Relaxed structures: BiSb3STe5

In BiSb3STe5, every Bi atom was replaced by Sc or As. Each began in the structure of BiSb3STe5, and the atoms and the lattice relaxed within its symmetry.

BiSb3STe5 (R3m), relaxed in PBE+D3(BJ) (VASP):
{"group": "R3m", "cell": {"a": 4.237, "c": 58.668}, "sites": [["Bi", "3a", 0, 0, 0.8015], ["S", "3a", 0, 0, 0.6076], ["Sb", "3a", 0, 0, 0.2044], ["Sb", "3a", 0, 0, 0.2954], ["Sb", "3a", 0, 0, 0.6963], ["Te", "3a", 0, 0, 0.1036], ["Te", "3a", 0, 0, 0.3925], ["Te", "3a", 0, 0, 0.5034], ["Te", "3a", 0, 0, 0.9001], ["Te", "3a", 0, 0, 0.9953]]}
